Relaxed structures: KCl

In KCl, every K atom was replaced by Ag or Cs. Each began in the structure of KCl, and the atoms and the lattice relaxed within its symmetry.

AgCl (Fm-3m), relaxed in PBEsol (ABINIT):
{"group": "Fm-3m", "cell": {"a": 5.454}, "sites": [["Ag", "4a", 0, 0, 0], ["Cl", "4b", 0, 0, 0.5]]}

CsCl (Fm-3m), relaxed in PBEsol (ABINIT):
{"group": "Fm-3m", "cell": {"a": 6.92}, "sites": [["Cl", "4b", 0, 0, 0.5], ["Cs", "4a", 0, 0, 0]]}
